Relaxed structures: CSi4

In CSi4, every Si atom was replaced by Sn or Pb. Each began in the structure of CSi4, and the atoms and the lattice relaxed within its symmetry.

CSi4 (I41/amd), relaxed in HSEsol:
{"group": "I4_1/amd", "origin": 2, "cell": {"a": 3.499, "c": 25.299}, "sites": [["C", "4a", 0, 0.25, 0.875], ["Si", "8e", 0, 0.25, 0.0858], ["Si", "8e", 0, 0.25, 0.2783]]}

CSn4 (I41/amd), unstable to distortion according to a learned potential, relaxed in r2SCAN:
{"group": "I4_1/amd", "origin": 2, "cell": {"a": 4.153, "c": 30.998}, "sites": [["C", "4a", 0, 0.25, 0.875], ["Sn", "8e", 0, 0.25, 0.0892], ["Sn", "8e", 0, 0.25, 0.2785]]}

CSn4 (I41/amd), unstable to distortion according to a learned potential, relaxed in PBEsol:
{"group": "I4_1/amd", "origin": 2, "cell": {"a": 4.112, "c": 31.136}, "sites": [["C", "4a", 0, 0.25, 0.875], ["Sn", "8e", 0, 0.25, 0.0899], ["Sn", "8e", 0, 0.25, 0.2787]]}

CSn4 (I41/amd), unstable to distortion according to a learned potential, relaxed in HSE06:
{"group": "I4_1/amd", "origin": 2, "cell": {"a": 4.137, "c": 30.89}, "sites": [["C", "4a", 0, 0.25, 0.875], ["Sn", "8e", 0, 0.25, 0.0893], ["Sn", "8e", 0, 0.25, 0.2786]]}

CSn4 (I41/amd), unstable to distortion according to a learned potential, relaxed in HSEsol:
{"group": "I4_1/amd", "origin": 2, "cell": {"a": 4.1, "c": 30.575}, "sites": [["C", "4b", 0, 0.25, 0.375], ["Sn", "8e", 0, 0.25, 0.1607], ["Sn", "8e", 0, 0.25, 0.7786]]}
